Relaxed structures: LiHfIrSn

In LiHfIrSn, every Sn atom was replaced by Si or Ge. Each began in the structure of LiHfIrSn, and the atoms and the lattice relaxed within its symmetry.

LiHfIrSn (F-43m), relaxed in MS2 (GPAW):
{"group": "F-43m", "cell": {"a": 6.385}, "sites": [["Hf", "4c", 0.25, 0.25, 0.25], ["Ir", "4b", 0, 0, 0.5], ["Li", "4a", 0, 0, 0], ["Sn", "4d", 0.25, 0.25, 0.75]]}

LiHfIrSi (F-43m), relaxed in LDA (VASP):
{"group": "F-43m", "cell": {"a": 6.084}, "sites": [["Hf", "4c", 0.25, 0.25, 0.25], ["Ir", "4b", 0, 0, 0.5], ["Li", "4a", 0, 0, 0], ["Si", "4d", 0.25, 0.25, 0.75]]}

LiHfIrSi (F-43m), relaxed in MS2 (GPAW):
{"group": "F-43m", "cell": {"a": 6.126}, "sites": [["Hf", "4c", 0.25, 0.25, 0.25], ["Ir", "4b", 0, 0, 0.5], ["Li", "4a", 0, 0, 0], ["Si", "4d", 0.25, 0.25, 0.75]]}

LiHfIrGe (F-43m), relaxed in LDA (VASP):
{"group": "F-43m", "cell": {"a": 6.145}, "sites": [["Ge", "4d", 0.25, 0.25, 0.75], ["Hf", "4c", 0.25, 0.25, 0.25], ["Ir", "4b", 0, 0, 0.5], ["Li", "4a", 0, 0, 0]]}

LiHfIrGe (F-43m), relaxed in MS2 (GPAW):
{"group": "F-43m", "cell": {"a": 6.185}, "sites": [["Ge", "4d", 0.25, 0.25, 0.75], ["Hf", "4c", 0.25, 0.25, 0.25], ["Ir", "4b", 0, 0, 0.5], ["Li", "4a", 0, 0, 0]]}

LiHfIrGe (F-43m), held on the lattice of LiHfIrSn, relaxed in r2SCAN (VASP):
{"group": "F-43m", "cell": {"a": 6.417}, "sites": [["Ge", "4d", 0.25, 0.25, 0.75], ["Hf", "4c", 0.25, 0.25, 0.25], ["Ir", "4b", 0, 0, 0.5], ["Li", "4a", 0, 0, 0]]}

LiHfIrGe (F-43m), held on the lattice of LiHfIrSn, relaxed in PBEsol (GPAW):
{"group": "F-43m", "cell": {"a": 6.393}, "sites": [["Ge", "4d", 0.25, 0.25, 0.75], ["Hf", "4c", 0.25, 0.25, 0.25], ["Ir", "4b", 0, 0, 0.5], ["Li", "4a", 0, 0, 0]]}

LiHfIrGe (F-43m), held on the lattice of LiHfIrSn, relaxed in LDA (VASP):
{"group": "F-43m", "cell": {"a": 6.343}, "sites": [["Ge", "4d", 0.25, 0.25, 0.75], ["Hf", "4c", 0.25, 0.25, 0.25], ["Ir", "4b", 0, 0, 0.5], ["Li", "4a", 0, 0, 0]]}

LiHfIrGe (F-43m), held on the lattice of LiHfIrSn, relaxed in MS2 (GPAW):
{"group": "F-43m", "cell": {"a": 6.385}, "sites": [["Ge", "4d", 0.25, 0.25, 0.75], ["Hf", "4c", 0.25, 0.25, 0.25], ["Ir", "4b", 0, 0, 0.5], ["Li", "4a", 0, 0, 0]]}
